Relaxed structures: YSc2N3

In YSc2N3, every Sc atom was replaced by Al, Ga or In. Each began in the structure of YSc2N3, and the atoms and the lattice relaxed within its symmetry.

YGa2N3 (P-3m1), held on the lattice of YSc2N3, relaxed in PBE (VASP):
{"group": "P-3m1", "cell": {"a": 3.29, "c": 8.054}, "sites": [["Ga", "2d", "1/3", "2/3", 0.3393], ["N", "1b", 0, 0, 0.5], ["N", "2d", "1/3", "2/3", 0.8163], ["Y", "1a", 0, 0, 0]]}
